Triclinic Sc2AsPSe8 from first principles

Sc2AsPSe8 was modelled from AuPSe4 (P-1) by replacing 50% of the P by As in an ordered pattern, then replacing Au by Sc.

Method
Our DFT code relaxed the cell in rVV10, with our DFT code's soft PAW datasets, plane waves to 420 eV, Gaussian smearing of 0.02 eV. That geometry also served for the hybrid HSE06+D3(BJ) (VASP). A copy was also relaxed with the machine-learned potential PET-MAD-S 1.6+D3(BJ).

Computing times, on virtual CPUs of a shared AMD EPYC server
Method | k-points | One run
rVV10 (our DFT code) | 4×3×3 | 70 s on 1 CPU
r2SCAN+D3(BJ) (our DFT code) | 4×3×3 | 73 s on 1 CPU
MVS (VASP) | 4×3×3 | not given
B3LYP (VASP) | 2×2×2 | not given
HSE06+D3(BJ) (VASP) | 2×2×2 | not given
PET-MAD-S 1.6+D3(BJ) | n/a | under 1 s on 1 CPU
One run is the wall time to compute the 12-atom cell from scratch, at fixed geometry with those k-points, plus any analysis of its bands, orbitals and charges, which differs between methods.

An atom moved by 1.2 Å as the cell relaxed, so its bonds may not be those that it was built with. The cell's proportions changed by 56% as it relaxed. The relaxed crystal lies within 0.1 Å of the higher symmetry C2. In a test of crystals so near a higher symmetry, about one in twenty had stopped over 1 meV per atom short of its minimum. The formation energy's elemental references include orthorhombic P. The geometry comes from the rVV10 functional, which tends to make lattice constants too large, by up to about 3%.

Structure
The crystal is triclinic (P1). Its primitive cell in POSCAR format:
Sc2AsPSe8
1.0
6.3194 -0.7022 -0.6886
0.5574 7.8375 -0.7715
-0.808 0.8603 6.2782
As P Se Sc
1 1 8 2
Direct
0.121 0.7491 0.6219
0.8724 0.2502 0.3721
0.2098 0.2247 0.3151
0.7646 0.7696 0.6985
0.1982 0.7307 0.2653
0.8158 0.2762 0.7099
0.3229 0.9843 0.8094
0.687 0.0236 0.2092
0.3105 0.5144 0.8243
0.7099 0.4774 0.1866
0.9951 0.9988 0.9929
0.4927 0.5012 0.4947

Stability
At 0 K, rVV10 finds no imaginary vibration at the zone centre.

Properties
Band gap (eV): rVV10 gives 0.16, HSE06+D3(BJ) gives 0.87
Formation energy (eV/atom): rVV10 gives −0.582, PET-MAD-S 1.6+D3(BJ) gives −0.731
Volume per atom (Å³): rVV10 gives 26.04, PET-MAD-S 1.6+D3(BJ) gives 25.45
Bulk modulus (GPa): rVV10 gives 32, PET-MAD-S 1.6+D3(BJ) gives 32